Relaxed structures: NaCaLaBr6

Biaxial strain was applied to NaCaLaBr6 in the (11-20) plane. Positive strain is tensile. The atoms and the rest of the lattice relaxed, so that the only stress is the imposed one.

NaCaLaBr6 (P3), relaxed in r2SCAN+SOC:
{"group": "P3", "cell": {"a": 8.019, "c": 4.573}, "sites": [["Br", "3d", 0.0837, 0.6955, 0.7484], ["Br", "3d", 0.3844, 0.0869, 0.249], ["Ca", "1b", "1/3", "2/3", 0.2453], ["La", "1c", "2/3", "1/3", 0.7503], ["Na", "1a", 0, 0, 0.9761]]}

NaCaLaBr6 (P3), -0.75% biaxial strain in the (11-20) plane, relaxed in r2SCAN:
9
Lattice="-6.8918 0.002 4.0421 6.8924 0.002 4.0432 0 4.5391 0.0022" pbc="T T T"
Na -0.003 4.415 0.006
Br -2.041 1.134 1.904
Br 0.587 3.401 2.813
Br 4.222 3.398 3.15
La -2.3 3.409 4.039
Ca 2.303 1.118 4.053
Br -4.257 1.136 4.887
Br -0.602 1.134 5.322
Br 2.092 3.402 6.179

NaCaLaBr6 (P3), -0.75% biaxial strain in the (11-20) plane, relaxed in PBEsol:
9
Lattice="-6.8157 0.0021 3.9964 6.8164 0.0021 3.9975 0 4.4503 0.0024" pbc="T T T"
Na -0.002 4.287 0.007
Br -2.014 1.121 1.882
Br 0.582 3.337 2.793
Br 4.163 3.333 3.107
Ca 2.277 1.1 4.007
La -2.274 3.35 3.993
Br -4.213 1.123 4.829
Br -0.596 1.12 5.268
Br 2.08 3.337 6.101

NaCaLaBr6 (P3), -0.75% biaxial strain in the (11-20) plane, relaxed in r2SCAN+SOC:
9
Lattice="-6.8926 0.002 4.0426 6.8932 0.002 4.0436 0 4.5389 0.0022" pbc="T T T"
Na -0.003 4.416 0.006
Br -2.041 1.134 1.904
Br 0.587 3.401 2.813
Br 4.222 3.398 3.15
La -2.3 3.409 4.039
Ca 2.303 1.118 4.053
Br -4.258 1.136 4.888
Br -0.601 1.134 5.323
Br 2.093 3.402 6.18

NaCaLaBr6 (P3), -1.5% biaxial strain in the (11-20) plane, relaxed in r2SCAN:
9
Lattice="-6.8389 0.0039 4.0773 6.8412 0.0039 4.0813 0 4.5048 0.0043" pbc="T T T"
Na -0.004 4.362 0.015
Br -2.014 1.13 1.918
Br 0.594 3.38 2.852
Br 4.195 3.374 3.178
Ca 2.292 1.115 4.103
La -2.284 3.388 4.069
Br -4.24 1.133 4.921
Br -0.6 1.129 5.363
Br 2.071 3.381 6.237

NaCaLaBr6 (P3), -1.5% biaxial strain in the (11-20) plane, relaxed in PBEsol:
9
Lattice="-6.7634 0.0044 4.0305 6.7657 0.0044 4.0344 0 4.4167 0.0049" pbc="T T T"
Na -0.003 4.23 0.017
Br -1.987 1.119 1.896
Br 0.588 3.317 2.83
Br 4.136 3.31 3.132
La -2.259 3.33 4.023
Ca 2.265 1.097 4.056
Br -4.197 1.122 4.864
Br -0.593 1.117 5.309
Br 2.059 3.318 6.157

NaCaLaBr6 (P3), -1.5% biaxial strain in the (11-20) plane, relaxed in r2SCAN+SOC:
9
Lattice="-6.8396 0.0039 4.078 6.842 0.0039 4.082 0 4.5046 0.0044" pbc="T T T"
Na -0.005 4.363 0.014
Br -2.015 1.13 1.918
Br 0.595 3.38 2.853
Br 4.195 3.374 3.179
Ca 2.292 1.115 4.104
La -2.285 3.388 4.069
Br -4.24 1.133 4.922
Br -0.6 1.129 5.364
Br 2.071 3.381 6.238

NaCaLaBr6 (P3), -2.25% biaxial strain in the (11-20) plane, relaxed in r2SCAN:
9
Lattice="-6.7848 0.0061 4.1156 6.7911 0.0061 4.1262 0 4.4705 0.0067" pbc="T T T"
Na -0.006 4.3 0.022
Br -1.986 1.129 1.933
Br 0.605 3.359 2.9
Br 4.168 3.35 3.211
La -2.268 3.369 4.1
Ca 2.282 1.112 4.163
Br -4.222 1.134 4.959
Br -0.599 1.127 5.409
Br 2.052 3.361 6.303

NaCaLaBr6 (P3), -2.25% biaxial strain in the (11-20) plane, relaxed in PBEsol:
9
Lattice="-6.7119 0.0086 4.068 6.7142 0.0086 4.0719 0 4.383 0.0095" pbc="T T T"
Na -0.006 4.213 0.02
Br -1.961 1.113 1.913
Br 0.591 3.295 2.87
Br 4.115 3.284 3.166
Ca 2.254 1.091 4.106
La -2.246 3.307 4.056
Br -4.18 1.118 4.905
Br -0.588 1.109 5.348
Br 2.03 3.296 6.223

NaCaLaBr6 (P3), -2.25% biaxial strain in the (11-20) plane, relaxed in r2SCAN+SOC:
9
Lattice="-6.786 0.0058 4.1172 6.7915 0.0058 4.1263 0 4.4703 0.0064" pbc="T T T"
Na -0.006 4.301 0.023
Br -1.986 1.127 1.933
Br 0.604 3.359 2.899
Br 4.169 3.351 3.213
La -2.268 3.368 4.101
Ca 2.282 1.112 4.164
Br -4.223 1.132 4.959
Br -0.6 1.126 5.41
Br 2.051 3.361 6.305

NaCaLaBr6 (P3), -2.25% biaxial strain in the (11-20) plane, other dimensions held, relaxed in r2SCAN:
9
Lattice="-6.7879 0 4.0092 6.7879 0 4.0092 0 4.4705 0" pbc="T T T"
Na -0.002 4.324 0.006
Br -1.994 1.122 1.868
Br 0.586 3.348 2.782
Br 4.166 3.344 3.128
Ca 2.271 1.102 4.021
La -2.267 3.361 4.002
Br -4.223 1.124 4.843
Br -0.585 1.12 5.297
Br 2.048 3.346 6.126

NaCaLaBr6 (P3), -2.25% biaxial strain in the (11-20) plane, other dimensions held, relaxed in PBEsol:
9
Lattice="-6.7131 0 3.965 6.7131 0 3.965 0 4.383 0" pbc="T T T"
Na -0.001 4.187 0.009
Br -1.966 1.111 1.845
Br 0.58 3.285 2.764
Br 4.107 3.281 3.085
Ca 2.245 1.084 3.977
La -2.242 3.304 3.958
Br -4.183 1.113 4.787
Br -0.578 1.108 5.247
Br 2.037 3.284 6.049

NaCaLaBr6 (P3), -2.25% biaxial strain in the (11-20) plane, other dimensions held, relaxed in r2SCAN+SOC:
9
Lattice="-6.7887 0 4.0097 6.7887 0 4.0097 0 4.4703 0" pbc="T T T"
Na -0.003 4.324 0.006
Br -1.994 1.122 1.868
Br 0.586 3.348 2.782
Br 4.166 3.344 3.129
Ca 2.271 1.102 4.022
La -2.267 3.361 4.002
Br -4.223 1.124 4.844
Br -0.585 1.12 5.297
Br 2.048 3.346 6.127
